Computed properties of Bi4P4TeS5 (P2/m)

Bi4P4TeS5 was modelled from Bi2P2Se3 (R-3m; itself made from Bi4Te3 by substitution) by replacing Se by Te, then replacing 83.3% of the Te by S in an ordered pattern.

Method
The geometry is from PBEsol (VASP, 450 eV cutoff) under symmetry constraints. Values from the machine-learned potential SevenNet-l3i5 follow a separate relaxation.

Computing times, on virtual CPUs of a shared server
Method | k-points | One run
PBEsol (VASP) | 8×5×3 | 2.3 min on 6 CPUs
r2SCAN (VASP) | 8×5×3 | 6 min on 6 CPUs
SevenNet-l3i5 | n/a | under 1 s on 1 CPU
One run is the wall time to compute the 14-atom cell from scratch, at fixed geometry with those k-points, plus any analysis of its bands, orbitals and charges, which differs between methods.

The cell's proportions changed by 43% as it relaxed. A machine-learned potential finds that this structure, once disturbed, distorts and gains at least 128 meV per atom. The density of states is a broadened average over interpolated bands, and can be 20% or more from the value at the Fermi level itself. The formation energy's elemental references include orthorhombic P and the S8 molecule. The k-mesh alone changes the proportions of a cell here by 19.7%, so axial ratios and single lattice constants are uncertain by about that much.

Structure
data_Bi4P4TeS5
_symmetry_space_group_name_H-M 'P2/m'
_symmetry_Int_Tables_number 10
_cell_length_a 7.702
_cell_length_b 3.237
_cell_length_c 13.48
_cell_angle_alpha 90
_cell_angle_beta 94.24
_cell_angle_gamma 90
loop_
_atom_site_label
_atom_site_fract_x
_atom_site_fract_y
_atom_site_fract_z
P1 0.2172 0.5 0.1166
P2 0.8032 0 0.1304
S1 0 0 0
Te1 0.5 0.5 0
S2 0.33 0 0.214
S3 0.0581 0.5 0.7864
Bi1 0.3882 0.5 0.5885
Bi2 0.1416 0 0.4276

Properties
Method | Formation energy (eV/atom) | Volume per atom (Å³) | Bulk modulus (GPa) | Density of states within 0.4 eV of E_F (states/eV per atom)
PBEsol | 0.087 | 23.94 | n/a | 0.35
SevenNet-l3i5 | 0.050 | 28.00 | 15 | n/a

It has no band gap in PBEsol, and the states at the Fermi level are mainly Bi p and S p.

Stability
At 0 K, SevenNet-l3i5 finds it unstable, with imaginary vibration at the zone centre (down to 99i cm⁻¹). In PBEsol it is unstable against its elements.